Crystal record: Eu3Ga4Si6 (P-3m1)

The starting structure is that of La3Al4Si6 (P-3m1), with La replaced by Eu, and Al replaced by Ga.

VASP relaxed the atoms and the lattice in PBE+U, with PBE PAW potentials (Si, Ga_d, Eu), a 520 eV cutoff, Gaussian smearing of 0.1 eV, U = 6 eV on Eu f and 7×7×2 k-points along the computed cell's own vectors. The spins are collinear and spin–orbit coupling is left out, so no moment has an orbital part. An atom's moment is the part within a sphere round it, so the atoms' moments needn't add up to the cell's. In a test, a search of spin orders like the one below ended with antiparallel spins for three in four known antiferromagnets, and with parallel ones for seven in eight ferromagnets.

Computing times, on virtual CPUs of a shared Intel Xeon server
Method | k-points | Work | Runs | Total CPU time
PBE+U (VASP) | 7×7×2 | 1 cell of 13 atoms, relaxed | 9 | 91 h
A total includes any relaxation, mostly from another method's geometry, and further runs for band edges, spin states, other properties or references, whose cells and meshes can differ.

The PBE+U formation energy is against the pure elements, each relaxed by the same method, and has no fitted corrections. In a test on known compounds, such values lay typically 0.05 eV per atom from measured enthalpies, and over 0.18 in one case of ten. It doesn't show whether the crystal is stable against other compounds.

The crystal is trigonal, P-3m1 (No. 164), with a = 4.167 Å, c = 19.159 Å. These and the sites are of the conventional cell, and the computed one has 13 atoms.

Element | Site | Position | Spin moment in PBE+U (μB)
Si | 2d | 2/3, 1/3, 0.3964 | −0.02
Si | 2d | 2/3, 1/3, 0.0165 | −0.02
Si | 2d | 1/3, 2/3, 0.2257 | −0.02
Ga | 2d | 2/3, 1/3, 0.2571 | −0.01
Ga | 2d | 1/3, 2/3, 0.3643 | −0.01
Eu | 2c | 0, 0, 0.1214 | 6.71
Eu | 1b | 0, 0, 1/2 | 6.72

Property | Method and value
Net spin moment of the 13-atom cell | PBE+U gives 21.03 μB
Formation energy | PBE+U gives −0.279 eV/atom
Volume | PBE+U gives 22.16 Å³ per atom

In PBE+U the state given has parallel spins, and no gap or one of under 0.1 eV. Its spins started with sizes of 7 μB on Eu. The crystal was first relaxed from a start with parallel spins, and two other patterns of signs were then tried at that geometry. The first state is the one given. The nearest other had antiparallel spins that cancel, and lay within 1 meV per atom of Eu of it, above or below. So small a difference leaves the true order open. The relaxation kept the symmetry of the atoms and their starting spins. Any distortions of under 0.02 Å were then averaged out.